Relaxed structures: WMoS3Se

Biaxial strain was applied to WMoS3Se in the (0001) plane. Positive strain is tensile. The atoms and the rest of the lattice relaxed, so that the only stress is the imposed one.

WMoS3Se (P3m1), relaxed in PBE+D3(BJ) (VASP):
{"group": "P3m1", "cell": {"a": 3.181, "c": 12.272}, "sites": [["Mo", "1c", "2/3", "1/3", 0.7576], ["S", "1a", 0, 0, 0.8831], ["S", "1c", "2/3", "1/3", 0.1198], ["S", "1c", "2/3", "1/3", 0.3749], ["Se", "1a", 0, 0, 0.6172], ["W", "1a", 0, 0, 0.2474]]}

WMoS3Se (P3m1), -3% biaxial strain in the (0001) plane, relaxed in PBE+D3(BJ) (VASP):
{"group": "P3m1", "cell": {"a": 3.085, "c": 12.405}, "sites": [["Mo", "1c", "2/3", "1/3", 0.7577], ["S", "1a", 0, 0, 0.8846], ["S", "1c", "2/3", "1/3", 0.1183], ["S", "1c", "2/3", "1/3", 0.3763], ["Se", "1a", 0, 0, 0.6157], ["W", "1a", 0, 0, 0.2474]]}

WMoS3Se (P3m1), -1.5% biaxial strain in the (0001) plane, relaxed in PBE+D3(BJ) (VASP):
{"group": "P3m1", "cell": {"a": 3.133, "c": 12.336}, "sites": [["Mo", "1c", "2/3", "1/3", 0.7577], ["S", "1a", 0, 0, 0.8839], ["S", "1c", "2/3", "1/3", 0.119], ["S", "1c", "2/3", "1/3", 0.3756], ["Se", "1a", 0, 0, 0.6165], ["W", "1a", 0, 0, 0.2474]]}

WMoS3Se (P3m1), +1.5% biaxial strain in the (0001) plane, relaxed in PBE+D3(BJ) (VASP):
{"group": "P3m1", "cell": {"a": 3.229, "c": 12.209}, "sites": [["Mo", "1c", "2/3", "1/3", 0.7575], ["S", "1a", 0, 0, 0.8824], ["S", "1c", "2/3", "1/3", 0.1205], ["S", "1c", "2/3", "1/3", 0.3743], ["Se", "1a", 0, 0, 0.6178], ["W", "1a", 0, 0, 0.2475]]}

WMoS3Se (P3m1), +3% biaxial strain in the (0001) plane, relaxed in PBE+D3(BJ) (VASP):
{"group": "P3m1", "cell": {"a": 3.276, "c": 12.15}, "sites": [["Mo", "1c", "2/3", "1/3", 0.7575], ["S", "1a", 0, 0, 0.8817], ["S", "1c", "2/3", "1/3", 0.1212], ["S", "1c", "2/3", "1/3", 0.3736], ["Se", "1a", 0, 0, 0.6185], ["W", "1a", 0, 0, 0.2475]]}

WMoS3Se (P3m1), +3% biaxial strain in the (0001) plane, other dimensions held, relaxed in PBE+D3(BJ) (VASP):
{"group": "P3m1", "cell": {"a": 3.276, "c": 12.271}, "sites": [["Mo", "1c", "2/3", "1/3", 0.7574], ["S", "1a", 0, 0, 0.8805], ["S", "1c", "2/3", "1/3", 0.1224], ["S", "1c", "2/3", "1/3", 0.3725], ["Se", "1a", 0, 0, 0.6197], ["W", "1a", 0, 0, 0.2475]]}
